Relaxed structures from a DFT study of interstitial Al in Si (Fd-3m)

They can include metastable forms and reference structures, such as a clean host or a free molecule. Learned potentials proposed many of the starting structures, and made any amorphous part.

A periodic cell (AlSi54, charge +3), relaxed in r2SCAN:
55
Lattice="8.1665 -8.1665 0 8.1665 0 8.1665 0 -8.1665 8.1665" pbc="T T T"
Si 7.48 -6.13 2.047
Si 4.758 -3.409 2.046
Si 1.972 -0.744 1.964
Si 8.849 -10.207 3.441
Si 6.12 -7.482 3.405
Si 3.41 -4.77 3.405
Si 7.474 -8.839 4.752
Si 4.766 -6.126 4.753
Si 10.16 -6.139 4.771
Si 2.053 -3.415 4.751
Si 7.479 -3.413 4.766
Si 4.751 -0.738 4.765
Si 3.41 -7.48 6.115
Si 6.119 -4.771 6.116
Si 8.863 -12.903 6.157
Si 6.154 -10.198 6.158
Si 11.538 -10.226 6.16
Si 8.832 -7.52 6.16
Si 7.499 -11.56 7.5
Si 10.193 -8.865 7.502
Si 4.759 -8.835 7.471
Si 2.057 -6.13 7.471
Si 7.472 -6.121 7.472
Si 12.92 -6.12 7.539
Si 4.77 -3.418 7.472
Si 10.152 -3.346 7.526
Si 7.526 -0.719 7.519
Si 8.838 -15.618 8.836
Si 11.55 -12.912 8.845
Si 3.435 -10.211 8.84
Si 14.257 -10.198 8.835
Si 6.146 -7.51 8.843
Si 8.852 -4.799 8.838
Si 6.149 -12.906 8.864
Si 8.845 -10.213 8.873
Si 11.54 -7.516 8.864
Si 7.559 -3.327 10.125
Si 10.206 -11.57 10.21
Si 7.488 -8.852 10.211
Si 12.934 -8.843 10.215
Si 4.768 -6.128 10.157
Si 10.216 -6.12 10.214
Si 11.507 -15.73 11.508
Si 14.373 -12.862 11.499
Si 8.841 -12.918 11.559
Si 6.142 -10.221 11.557
Si 11.554 -10.205 11.558
Si 8.858 -7.505 11.555
Al 12.919 -14.278 12.915
Si 12.942 -11.525 12.933
Si 10.22 -8.84 12.93
Si 7.543 -6.113 12.927
Si 14.331 -15.693 14.335
Si 8.841 -10.2 14.261
Si 11.513 -12.877 14.358

A periodic cell (AlSi54, charge +1), relaxed in r2SCAN:
55
Lattice="8.1665 -8.1665 0 8.1665 0 8.1665 0 -8.1665 8.1665" pbc="T T T"
Si 7.484 -6.133 2.036
Si 4.759 -3.403 2.036
Si 1.996 -0.729 1.958
Si 8.849 -10.207 3.421
Si 6.123 -7.487 3.398
Si 3.404 -4.763 3.398
Si 4.766 -6.123 4.747
Si 7.483 -8.845 4.752
Si 10.179 -6.119 4.767
Si 2.045 -3.407 4.753
Si 7.477 -3.411 4.757
Si 4.771 -0.71 4.767
Si 8.853 -12.921 6.14
Si 6.133 -10.202 6.139
Si 11.557 -10.216 6.142
Si 3.41 -7.478 6.119
Si 8.841 -7.5 6.141
Si 6.121 -4.769 6.12
Si 7.485 -11.569 7.492
Si 10.204 -8.852 7.494
Si 4.768 -8.833 7.473
Si 2.055 -6.122 7.474
Si 7.478 -6.126 7.475
Si 12.927 -6.129 7.5
Si 4.763 -3.413 7.474
Si 10.127 -3.308 7.531
Si 7.576 -0.763 7.528
Si 8.85 -15.629 8.834
Si 3.429 -10.203 8.835
Si 14.27 -10.208 8.834
Si 8.848 -4.785 8.835
Si 6.128 -12.928 8.86
Si 11.559 -12.92 8.851
Si 8.844 -10.212 8.859
Si 6.135 -7.496 8.851
Si 11.561 -7.494 8.86
Si 7.529 -3.357 10.137
Si 10.203 -11.567 10.214
Si 7.489 -8.853 10.213
Si 12.936 -8.848 10.202
Si 4.76 -6.129 10.176
Si 10.209 -6.117 10.203
Si 11.494 -15.728 11.518
Si 14.363 -12.862 11.519
Si 8.833 -12.926 11.568
Si 6.131 -10.221 11.568
Si 11.561 -10.197 11.567
Si 8.859 -7.495 11.567
Si 12.916 -11.538 12.936
Si 10.221 -8.836 12.922
Si 7.518 -6.14 12.935
Al 12.92 -14.293 12.953
Si 8.85 -10.205 14.257
Si 14.356 -15.722 14.38
Si 11.495 -12.865 14.383

A periodic cell (AlSi54, charge +2, atomic moments summing to 0.4 μB), relaxed in r2SCAN:
55
Lattice="8.1665 -8.1665 0 8.1665 0 8.1665 0 -8.1665 8.1665" pbc="T T T"
Si 7.483 -6.133 2.041
Si 4.757 -3.405 2.041
Si 1.989 -0.732 1.965
Si 8.849 -10.207 3.426
Si 6.122 -7.484 3.402
Si 3.405 -4.766 3.402
Si 7.479 -8.843 4.751
Si 4.765 -6.124 4.752
Si 10.164 -6.131 4.769
Si 2.048 -3.409 4.752
Si 7.479 -3.41 4.764
Si 4.759 -0.724 4.768
Si 8.858 -12.911 6.149
Si 3.409 -7.48 6.119
Si 6.12 -4.77 6.12
Si 6.144 -10.199 6.15
Si 11.548 -10.221 6.151
Si 8.833 -7.51 6.151
Si 7.49 -11.566 7.498
Si 10.2 -8.857 7.498
Si 4.762 -8.836 7.475
Si 2.054 -6.127 7.474
Si 7.476 -6.122 7.476
Si 12.927 -6.127 7.522
Si 4.767 -3.414 7.476
Si 10.151 -3.338 7.519
Si 7.546 -0.736 7.517
Si 8.845 -15.629 8.835
Si 11.553 -12.915 8.848
Si 3.426 -10.209 8.837
Si 14.268 -10.203 8.835
Si 6.142 -7.504 8.847
Si 8.852 -4.787 8.836
Si 6.137 -12.919 8.864
Si 8.844 -10.212 8.864
Si 11.552 -7.504 8.863
Si 7.541 -3.346 10.133
Si 10.203 -11.568 10.213
Si 7.489 -8.853 10.214
Si 12.937 -8.846 10.209
Si 4.764 -6.127 10.165
Si 10.211 -6.118 10.207
Si 11.497 -15.727 11.516
Si 14.368 -12.858 11.51
Si 8.835 -12.923 11.564
Si 6.134 -10.221 11.564
Si 11.557 -10.2 11.562
Si 8.858 -7.498 11.562
Al 12.925 -14.286 12.916
Si 12.932 -11.527 12.935
Si 10.218 -8.839 12.929
Si 7.53 -6.123 12.933
Si 8.848 -10.206 14.267
Si 14.339 -15.703 14.354
Si 11.514 -12.882 14.359

A periodic cell (AlSi128, charge +1), relaxed in r2SCAN:
129
Lattice="10.8887 -10.8887 0 10.8887 0 10.8887 0 -10.8887 10.8887" pbc="T T T"
Si 10.205 -8.853 2.057
Si 7.479 -6.127 2.058
Si 4.76 -3.402 2.054
Si 2.044 -0.685 2.054
Si 11.568 -12.931 3.412
Si 8.846 -10.209 3.419
Si 6.122 -7.486 3.419
Si 3.401 -4.766 3.411
Si 4.693 -0.753 4.71
Si 10.21 -11.572 4.773
Si 12.922 -8.851 4.773
Si 7.484 -8.848 4.775
Si 4.76 -6.123 4.773
Si 10.206 -6.127 4.771
Si 2.04 -3.405 4.766
Si 7.482 -3.412 4.773
Si 11.585 -15.635 6.142
Si 14.269 -12.952 6.142
Si 8.847 -12.927 6.135
Si 6.123 -10.21 6.131
Si 11.564 -10.209 6.134
Si 3.406 -7.486 6.134
Si 8.847 -7.487 6.132
Si 6.124 -4.769 6.134
Si 10.209 -14.286 7.49
Si 7.486 -11.566 7.493
Si 12.922 -11.573 7.49
Si 15.612 -8.855 7.498
Si 4.767 -8.847 7.492
Si 10.204 -8.849 7.493
Si 2.048 -6.123 7.489
Si 7.484 -6.13 7.493
Si 12.921 -6.128 7.498
Si 4.76 -3.412 7.489
Si 10.204 -3.413 7.498
Si 7.479 -0.72 7.494
Si 11.588 -18.365 8.865
Si 14.289 -15.652 8.857
Si 8.856 -15.633 8.868
Si 17.001 -12.952 8.865
Si 6.126 -12.923 8.856
Si 11.569 -12.933 8.856
Si 3.41 -10.207 8.855
Si 8.848 -10.21 8.855
Si 14.269 -10.22 8.867
Si 6.122 -7.486 8.855
Si 11.561 -7.489 8.856
Si 8.844 -4.774 8.856
Si 10.209 -17.014 10.215
Si 7.48 -14.283 10.22
Si 12.929 -14.292 10.214
Si 4.764 -11.569 10.221
Si 10.209 -11.571 10.214
Si 15.65 -11.572 10.215
Si 2.05 -8.853 10.219
Si 7.486 -8.848 10.211
Si 12.921 -8.844 10.22
Si 4.762 -6.124 10.213
Si 10.207 -6.127 10.22
Si 7.489 -3.413 10.218
Si 12.93 -3.404 10.216
Si 18.371 -8.847 10.252
Si 15.584 -6.062 10.29
Si 10.268 -0.746 10.284
Si 11.585 -21.09 11.596
Si 8.855 -18.364 11.591
Si 14.291 -18.37 11.577
Si 11.569 -15.652 11.575
Si 17.007 -15.654 11.578
Si 6.131 -15.635 11.596
Si 19.725 -12.951 11.598
Si 3.403 -12.931 11.577
Si 8.852 -12.93 11.577
Si 14.289 -12.932 11.575
Si 6.127 -10.206 11.574
Si 11.568 -10.214 11.578
Si 17.001 -10.219 11.592
Si 8.844 -7.489 11.574
Si 14.27 -7.496 11.599
Si 11.568 -4.765 11.576
Si 12.928 -17.013 12.937
Si 10.208 -14.293 12.937
Si 15.65 -14.291 12.938
Si 7.482 -11.574 12.93
Si 12.931 -11.57 12.938
Si 18.378 -11.568 12.946
Si 4.76 -8.852 12.931
Si 10.211 -8.845 12.93
Si 15.652 -8.843 12.947
Si 7.489 -6.124 12.931
Si 12.925 -6.122 12.943
Si 10.211 -3.408 12.943
Si 14.277 -21.088 14.288
Si 11.569 -18.374 14.298
Si 17.004 -18.367 14.282
Si 8.848 -15.652 14.298
Si 14.29 -15.653 14.297
Si 19.725 -15.641 14.288
Si 6.134 -12.945 14.286
Si 11.569 -12.931 14.296
Si 17.011 -12.933 14.298
Si 8.856 -10.219 14.279
Si 14.289 -10.21 14.298
Si 11.582 -7.497 14.287
Si 7.487 -8.85 15.619
Si 10.276 -6.059 15.598
Si 15.652 -17.014 15.657
Si 12.929 -14.292 15.658
Si 18.377 -14.286 15.662
Si 10.208 -11.57 15.657
Si 15.653 -11.568 15.658
Si 12.937 -8.844 15.661
Si 16.943 -21.165 16.949
Si 14.28 -18.366 17.013
Si 19.801 -18.308 16.951
Si 11.569 -15.653 17.018
Si 17.003 -15.642 17.013
Si 8.855 -12.943 17.011
Si 14.291 -12.93 17.017
Si 11.581 -10.217 17.012
Al 18.368 -19.735 18.384
Si 18.38 -16.976 18.386
Si 15.653 -14.283 18.387
Si 12.938 -11.568 18.386
Si 10.246 -8.843 18.383
Si 14.279 -15.641 19.734
Si 11.58 -12.943 19.734
Si 19.8 -21.163 19.806
Si 16.942 -18.305 19.809

A periodic cell (AlSi128, charge +2, atomic moments summing to 0.4 μB), relaxed in r2SCAN:
129
Lattice="10.8887 -10.8887 0 10.8887 0 10.8887 0 -10.8887 10.8887" pbc="T T T"
Si 4.756 -3.404 2.046
Si 2.041 -0.689 2.045
Si 10.206 -8.853 2.056
Si 7.48 -6.127 2.056
Si 11.566 -12.929 3.409
Si 8.845 -10.208 3.416
Si 6.125 -7.488 3.415
Si 3.403 -4.767 3.408
Si 4.694 -0.751 4.699
Si 10.208 -11.571 4.769
Si 12.919 -8.853 4.769
Si 7.485 -8.848 4.773
Si 4.762 -6.125 4.768
Si 10.205 -6.128 4.769
Si 2.041 -3.404 4.76
Si 7.48 -3.415 4.769
Si 11.585 -15.637 6.141
Si 8.846 -12.925 6.132
Si 14.273 -12.948 6.142
Si 6.123 -10.21 6.128
Si 11.561 -10.209 6.131
Si 3.408 -7.487 6.131
Si 8.846 -7.487 6.129
Si 6.124 -4.772 6.131
Si 10.208 -14.284 7.486
Si 7.487 -11.564 7.49
Si 12.921 -11.571 7.486
Si 15.607 -8.85 7.491
Si 4.769 -8.846 7.489
Si 10.202 -8.85 7.49
Si 2.049 -6.125 7.486
Si 7.484 -6.131 7.489
Si 12.917 -6.128 7.495
Si 4.762 -3.413 7.486
Si 10.205 -3.416 7.495
Si 7.483 -0.726 7.49
Si 6.128 -12.922 8.85
Si 3.412 -10.205 8.85
Si 11.585 -18.36 8.867
Si 14.289 -15.652 8.856
Si 8.862 -15.637 8.868
Si 11.569 -12.933 8.856
Si 16.996 -12.948 8.867
Si 8.848 -10.211 8.853
Si 14.274 -10.225 8.867
Si 6.122 -7.485 8.853
Si 11.56 -7.491 8.851
Si 8.842 -4.774 8.85
Si 10.212 -17.01 10.216
Si 7.481 -14.282 10.213
Si 12.929 -14.293 10.214
Si 4.764 -11.569 10.213
Si 10.209 -11.571 10.211
Si 15.646 -11.576 10.217
Si 2.052 -8.852 10.213
Si 7.486 -8.848 10.206
Si 12.919 -8.845 10.213
Si 4.762 -6.125 10.211
Si 10.206 -6.127 10.213
Si 7.488 -3.414 10.213
Si 12.929 -3.404 10.218
Si 18.373 -8.848 10.256
Si 15.584 -6.06 10.28
Si 10.272 -0.748 10.278
Si 11.584 -21.083 11.588
Si 8.861 -18.36 11.588
Si 14.291 -18.368 11.574
Si 11.571 -15.65 11.577
Si 17.005 -15.654 11.575
Si 6.138 -15.638 11.589
Si 3.405 -12.929 11.57
Si 8.853 -12.931 11.574
Si 14.286 -12.935 11.577
Si 19.719 -12.948 11.589
Si 6.127 -10.206 11.566
Si 11.568 -10.216 11.575
Si 16.996 -10.225 11.589
Si 8.844 -7.49 11.567
Si 14.274 -7.502 11.59
Si 11.565 -4.768 11.57
Si 12.929 -17.013 12.935
Si 10.209 -14.292 12.935
Si 15.649 -14.293 12.936
Si 7.481 -11.571 12.924
Si 12.929 -11.572 12.936
Si 18.378 -11.569 12.945
Si 4.763 -8.853 12.924
Si 10.208 -8.844 12.925
Si 15.652 -8.844 12.945
Si 7.49 -6.126 12.924
Si 12.93 -6.119 12.934
Si 10.214 -3.404 12.934
Si 14.274 -21.083 14.279
Si 11.569 -18.37 14.295
Si 16.998 -18.361 14.279
Si 8.852 -15.653 14.295
Si 14.288 -15.652 14.294
Si 19.721 -15.637 14.279
Si 6.138 -12.947 14.279
Si 11.57 -12.933 14.294
Si 17.007 -12.933 14.295
Si 8.861 -10.224 14.279
Si 14.289 -10.214 14.295
Si 11.585 -7.501 14.279
Si 7.485 -8.849 15.613
Si 10.277 -6.057 15.588
Si 15.649 -17.012 15.653
Si 12.929 -14.292 15.655
Si 18.379 -14.282 15.658
Si 10.21 -11.572 15.653
Si 15.653 -11.568 15.656
Si 12.94 -8.842 15.658
Si 16.942 -21.168 16.949
Si 19.805 -18.305 16.949
Si 14.275 -18.36 17.002
Si 11.568 -15.654 17.01
Si 16.998 -15.638 17.002
Si 8.861 -12.946 17.002
Si 14.291 -12.931 17.01
Si 11.584 -10.223 17.002
Al 18.371 -19.734 18.366
Si 18.376 -16.971 18.379
Si 15.654 -14.28 18.383
Si 12.942 -11.568 18.383
Si 10.251 -8.846 18.378
Si 14.275 -15.638 19.724
Si 11.583 -12.946 19.724
Si 19.797 -21.161 19.804
Si 16.947 -18.311 19.807

A periodic cell (AlSi54, charge +3), relaxed in HSE06:
55
Lattice="8.1665 -8.1665 0 8.1665 0 8.1665 0 -8.1665 8.1665" pbc="T T T"
Si 1.96 -0.756 1.952
Si 7.476 -6.127 2.052
Si 4.762 -3.412 2.05
Si 6.115 -7.478 3.408
Si 3.412 -4.773 3.407
Si 8.849 -10.207 3.453
Si 7.47 -8.834 4.752
Si 4.764 -6.125 4.756
Si 10.159 -6.142 4.772
Si 2.058 -3.419 4.753
Si 7.476 -3.417 4.76
Si 4.748 -0.733 4.763
Si 3.412 -7.48 6.114
Si 6.118 -4.772 6.114
Si 8.861 -12.901 6.158
Si 6.156 -10.198 6.159
Si 11.537 -10.224 6.16
Si 8.832 -7.523 6.162
Si 7.498 -11.56 7.501
Si 10.194 -8.865 7.503
Si 4.761 -8.833 7.467
Si 2.06 -6.128 7.467
Si 7.47 -6.122 7.468
Si 12.922 -6.123 7.536
Si 4.767 -3.421 7.468
Si 10.144 -3.336 7.535
Si 7.541 -0.732 7.53
Si 8.839 -15.605 8.838
Si 11.549 -12.912 8.846
Si 3.446 -10.213 8.841
Si 14.245 -10.199 8.835
Si 6.146 -7.51 8.844
Si 8.854 -4.809 8.838
Si 6.149 -12.907 8.863
Si 8.845 -10.213 8.874
Si 11.54 -7.517 8.865
Si 7.57 -3.315 10.113
Si 10.207 -11.571 10.21
Si 7.488 -8.851 10.21
Si 12.933 -8.84 10.219
Si 4.768 -6.127 10.158
Si 10.218 -6.122 10.217
Si 11.493 -15.735 11.498
Si 14.379 -12.85 11.491
Si 8.844 -12.918 11.559
Si 6.141 -10.217 11.558
Si 11.554 -10.208 11.558
Si 8.855 -7.505 11.557
Al 12.921 -14.279 12.912
Si 12.945 -11.524 12.933
Si 10.223 -8.838 12.927
Si 7.538 -6.111 12.927
Si 8.842 -10.204 14.249
Si 14.341 -15.704 14.346
Si 11.506 -12.871 14.362

A periodic cell (AlSi54, charge +2, net moment 1 μB), relaxed in HSE06:
55
Lattice="8.1665 -8.1665 0 8.1665 0 8.1665 0 -8.1665 8.1665" pbc="T T T"
Si 7.479 -6.129 2.045
Si 4.761 -3.409 2.045
Si 1.979 -0.743 1.953
Si 8.849 -10.206 3.436
Si 6.12 -7.483 3.405
Si 3.407 -4.768 3.405
Si 7.476 -8.84 4.754
Si 4.765 -6.124 4.753
Si 10.165 -6.131 4.767
Si 2.05 -3.412 4.753
Si 7.475 -3.413 4.761
Si 4.759 -0.723 4.767
Si 3.411 -7.478 6.118
Si 6.118 -4.771 6.119
Si 8.856 -12.91 6.15
Si 6.145 -10.201 6.151
Si 11.546 -10.219 6.152
Si 8.836 -7.51 6.153
Si 7.492 -11.564 7.498
Si 10.199 -8.858 7.5
Si 4.764 -8.834 7.471
Si 2.056 -6.126 7.471
Si 7.473 -6.124 7.473
Si 12.928 -6.128 7.522
Si 4.766 -3.416 7.473
Si 10.142 -3.329 7.527
Si 7.556 -0.746 7.526
Si 8.843 -15.619 8.837
Si 11.553 -12.915 8.848
Si 3.437 -10.212 8.838
Si 14.259 -10.201 8.836
Si 6.141 -7.504 8.848
Si 8.854 -4.796 8.836
Si 6.138 -12.917 8.862
Si 8.845 -10.212 8.868
Si 11.55 -7.504 8.863
Si 7.552 -3.336 10.122
Si 10.205 -11.569 10.213
Si 7.488 -8.852 10.212
Si 12.934 -8.842 10.211
Si 4.763 -6.126 10.166
Si 10.214 -6.12 10.212
Si 11.488 -15.735 11.508
Si 14.376 -12.849 11.502
Si 8.835 -12.921 11.564
Si 6.136 -10.219 11.564
Si 11.556 -10.201 11.562
Si 8.857 -7.5 11.562
Al 12.927 -14.288 12.913
Si 12.932 -11.528 12.933
Si 10.221 -8.836 12.927
Si 7.53 -6.123 12.932
Si 8.847 -10.207 14.256
Si 14.346 -15.71 14.362
Si 11.508 -12.876 14.366

A periodic cell (AlSi54, charge +1), relaxed in HSE06:
55
Lattice="8.1665 -8.1665 0 8.1665 0 8.1665 0 -8.1665 8.1665" pbc="T T T"
Si 7.484 -6.133 2.036
Si 4.759 -3.403 2.036
Si 1.996 -0.729 1.958
Si 8.849 -10.207 3.421
Si 6.123 -7.487 3.398
Si 3.404 -4.763 3.398
Si 4.766 -6.123 4.747
Si 7.483 -8.845 4.752
Si 10.179 -6.119 4.767
Si 2.045 -3.407 4.753
Si 7.477 -3.411 4.757
Si 4.771 -0.71 4.767
Si 8.853 -12.921 6.14
Si 6.133 -10.202 6.139
Si 11.557 -10.216 6.142
Si 3.41 -7.478 6.119
Si 8.841 -7.5 6.141
Si 6.121 -4.769 6.12
Si 7.485 -11.569 7.492
Si 10.204 -8.852 7.494
Si 4.768 -8.833 7.473
Si 2.055 -6.122 7.474
Si 7.478 -6.126 7.475
Si 12.927 -6.129 7.5
Si 4.763 -3.413 7.474
Si 10.127 -3.308 7.531
Si 7.576 -0.763 7.528
Si 8.85 -15.629 8.834
Si 3.429 -10.203 8.835
Si 14.27 -10.208 8.834
Si 8.848 -4.785 8.835
Si 6.128 -12.928 8.86
Si 11.559 -12.92 8.851
Si 8.844 -10.212 8.859
Si 6.135 -7.496 8.851
Si 11.561 -7.494 8.86
Si 7.529 -3.357 10.137
Si 10.203 -11.567 10.214
Si 7.489 -8.853 10.213
Si 12.936 -8.848 10.202
Si 4.76 -6.129 10.176
Si 10.209 -6.117 10.203
Si 11.494 -15.728 11.518
Si 14.363 -12.862 11.519
Si 8.833 -12.926 11.568
Si 6.131 -10.221 11.568
Si 11.561 -10.197 11.567
Si 8.859 -7.495 11.567
Si 12.916 -11.538 12.936
Si 10.221 -8.836 12.922
Si 7.518 -6.14 12.935
Al 12.92 -14.293 12.953
Si 8.85 -10.205 14.257
Si 14.356 -15.722 14.38
Si 11.495 -12.865 14.383

A periodic cell (AlSi54, charge +3), relaxed in DD-RSH-CAM:
55
Lattice="8.1665 -8.1665 0 8.1665 0 8.1665 0 -8.1665 8.1665" pbc="T T T"
Si 1.957 -0.759 1.949
Si 7.476 -6.126 2.052
Si 4.763 -3.413 2.05
Si 6.115 -7.478 3.407
Si 3.413 -4.773 3.407
Si 8.849 -10.207 3.456
Si 7.469 -8.833 4.752
Si 4.765 -6.125 4.755
Si 10.16 -6.142 4.772
Si 2.059 -3.419 4.753
Si 7.476 -3.417 4.759
Si 4.749 -0.732 4.764
Si 3.412 -7.479 6.113
Si 6.118 -4.772 6.114
Si 8.86 -12.901 6.159
Si 6.157 -10.199 6.159
Si 11.537 -10.224 6.161
Si 8.832 -7.524 6.163
Si 7.498 -11.56 7.501
Si 10.193 -8.865 7.504
Si 4.761 -8.833 7.465
Si 2.061 -6.128 7.466
Si 7.469 -6.122 7.467
Si 12.921 -6.123 7.534
Si 4.767 -3.422 7.467
Si 10.141 -3.333 7.536
Si 7.542 -0.733 7.532
Si 8.838 -15.604 8.838
Si 11.549 -12.912 8.847
Si 3.448 -10.213 8.841
Si 14.243 -10.198 8.835
Si 6.146 -7.51 8.844
Si 8.854 -4.811 8.838
Si 6.149 -12.907 8.862
Si 8.845 -10.213 8.876
Si 11.54 -7.517 8.864
Si 7.573 -3.312 10.11
Si 10.207 -11.571 10.21
Si 7.488 -8.85 10.21
Si 12.932 -8.84 10.219
Si 4.768 -6.127 10.159
Si 10.219 -6.123 10.218
Si 11.492 -15.737 11.497
Si 14.381 -12.849 11.489
Si 8.845 -12.919 11.56
Si 6.141 -10.217 11.559
Si 11.554 -10.209 11.559
Si 8.855 -7.505 11.558
Al 12.921 -14.279 12.912
Si 12.945 -11.525 12.934
Si 10.224 -8.838 12.927
Si 7.538 -6.111 12.927
Si 8.841 -10.203 14.248
Si 14.342 -15.705 14.347
Si 11.504 -12.869 14.364

A periodic cell (AlSi54, charge +2, net moment 1 μB), relaxed in DD-RSH-CAM:
55
Lattice="8.1665 -8.1665 0 8.1665 0 8.1665 0 -8.1665 8.1665" pbc="T T T"
Si 7.478 -6.129 2.045
Si 4.761 -3.409 2.045
Si 1.978 -0.745 1.951
Si 8.849 -10.206 3.438
Si 6.119 -7.483 3.405
Si 3.408 -4.769 3.405
Si 7.476 -8.839 4.754
Si 4.765 -6.124 4.752
Si 10.166 -6.131 4.767
Si 2.051 -3.412 4.753
Si 7.475 -3.414 4.76
Si 4.759 -0.722 4.767
Si 3.411 -7.478 6.117
Si 6.118 -4.771 6.119
Si 8.856 -12.91 6.15
Si 6.145 -10.201 6.151
Si 11.546 -10.219 6.152
Si 8.837 -7.511 6.153
Si 7.492 -11.564 7.498
Si 10.198 -8.858 7.5
Si 4.764 -8.833 7.47
Si 2.057 -6.125 7.471
Si 7.472 -6.124 7.472
Si 12.928 -6.128 7.521
Si 4.765 -3.416 7.472
Si 10.141 -3.327 7.528
Si 7.558 -0.747 7.527
Si 8.842 -15.617 8.837
Si 11.553 -12.915 8.849
Si 3.438 -10.212 8.838
Si 14.257 -10.201 8.836
Si 6.141 -7.504 8.849
Si 8.854 -4.798 8.836
Si 6.138 -12.917 8.862
Si 8.845 -10.212 8.869
Si 11.55 -7.505 8.862
Si 7.554 -3.334 10.12
Si 10.205 -11.57 10.213
Si 7.488 -8.851 10.213
Si 12.933 -8.842 10.212
Si 4.763 -6.126 10.167
Si 10.215 -6.121 10.212
Si 11.487 -15.736 11.507
Si 14.377 -12.848 11.502
Si 8.836 -12.921 11.564
Si 6.135 -10.218 11.564
Si 11.556 -10.201 11.563
Si 8.856 -7.5 11.563
Al 12.926 -14.288 12.914
Si 12.931 -11.529 12.933
Si 10.221 -8.836 12.926
Si 7.528 -6.124 12.932
Si 8.847 -10.207 14.255
Si 14.347 -15.712 14.363
Si 11.506 -12.874 14.367

A periodic cell (AlSi54, charge +1), relaxed in DD-RSH-CAM:
55
Lattice="8.1665 -8.1665 0 8.1665 0 8.1665 0 -8.1665 8.1665" pbc="T T T"
Si 7.484 -6.133 2.036
Si 4.759 -3.403 2.036
Si 1.996 -0.729 1.958
Si 8.849 -10.207 3.421
Si 6.123 -7.487 3.398
Si 3.404 -4.763 3.398
Si 4.766 -6.123 4.747
Si 7.483 -8.845 4.752
Si 10.179 -6.119 4.767
Si 2.045 -3.407 4.753
Si 7.477 -3.411 4.757
Si 4.771 -0.71 4.767
Si 8.853 -12.921 6.14
Si 6.133 -10.202 6.139
Si 11.557 -10.216 6.142
Si 3.41 -7.478 6.119
Si 8.841 -7.5 6.141
Si 6.121 -4.769 6.12
Si 7.485 -11.569 7.492
Si 10.204 -8.852 7.494
Si 4.768 -8.833 7.473
Si 2.055 -6.122 7.474
Si 7.478 -6.126 7.475
Si 12.927 -6.129 7.5
Si 4.763 -3.413 7.474
Si 10.127 -3.308 7.531
Si 7.576 -0.763 7.528
Si 8.85 -15.629 8.834
Si 3.429 -10.203 8.835
Si 14.27 -10.208 8.834
Si 8.848 -4.785 8.835
Si 6.128 -12.928 8.86
Si 11.559 -12.92 8.851
Si 8.844 -10.212 8.859
Si 6.135 -7.496 8.851
Si 11.561 -7.494 8.86
Si 7.529 -3.357 10.137
Si 10.203 -11.567 10.214
Si 7.489 -8.853 10.213
Si 12.936 -8.848 10.202
Si 4.76 -6.129 10.176
Si 10.209 -6.117 10.203
Si 11.494 -15.728 11.518
Si 14.363 -12.862 11.519
Si 8.833 -12.926 11.568
Si 6.131 -10.221 11.568
Si 11.561 -10.197 11.567
Si 8.859 -7.495 11.567
Si 12.916 -11.538 12.936
Si 10.221 -8.836 12.922
Si 7.518 -6.14 12.935
Al 12.92 -14.293 12.953
Si 8.85 -10.205 14.257
Si 14.356 -15.722 14.38
Si 11.495 -12.865 14.383
